Computed properties of Sb4Se3Te3 (Pm)

The starting structure is that of Sb2Se3 (Pnma), with half of the Se replaced by Te in one ordered arrangement.

How was it computed?
Structure relaxed by PBE+D3(BJ) in our DFT code. Also run on that structure: the hybrid HSE06@PBE (GPAW) and r2SCAN+D3(BJ) (our DFT code).

Computing times, on virtual CPUs of a shared Intel Xeon (Granite Rapids) server
Method | k-points | One run
PBE+D3(BJ) (our DFT code) | 2×5×2 | 2.5 min on 8 CPUs
r2SCAN+D3(BJ) (our DFT code) | 2×5×2 | 3.6 min on 2 CPUs
HSE06@PBE (GPAW) | 1×3×1 | not given
One run is the wall time to compute the 20-atom cell from scratch, at fixed geometry with those k-points, plus any analysis of its bands, orbitals and charges, which differs between methods.

The HSE06@PBE k-mesh misses a band edge, which was reached by a step of 0.37 eV along the PBE+D3(BJ) bands. Spin-orbit coupling is left out of the properties listed below, though the crystal holds Te.

Where are the atoms?
The crystal is monoclinic (Pm). Its primitive cell in extended XYZ format, in Å:
20
Lattice="11.6607 0 -0.0074 0 4.1131 0 -0.0079 0 12.2958" pbc="T T T"
Se 10.09 2.057 0.611
Se 7.508 2.057 6.8
Se 4.436 0 5.57
Se 2.171 2.057 2.488
Se 8.081 0 3.596
Se 6.411 2.057 10.905
Sb 0.401 0 1.707
Sb 11.033 2.057 10.449
Sb 6.35 2.057 4.432
Sb 5.556 0 7.951
Sb 3.784 2.057 0.283
Sb 7.708 0 12.151
Sb 9.616 0 5.863
Sb 2.104 2.057 6.31
Te 1.602 0 11.43
Te 9.115 0 9.539
Te 3.632 2.057 8.847
Te 0.633 0 7.733
Te 11.095 2.057 4.433
Te 5.202 0 1.786

What does the calculation predict?
Property | Method and value
Band gap (eV) | PBE+D3(BJ) gives 0.56, HSE06@PBE gives 0.98, r2SCAN+D3(BJ) gives 0.72
Formation energy (eV/atom) | PBE+D3(BJ) gives −0.159
Volume per atom (Å³) | PBE+D3(BJ) gives 29.49
Harmonic-mean electron mass (m_e) | r2SCAN+D3(BJ) gives 0.267

In PBE+D3(BJ) the gap is indirect; the valence edge is mainly Te p and Se p.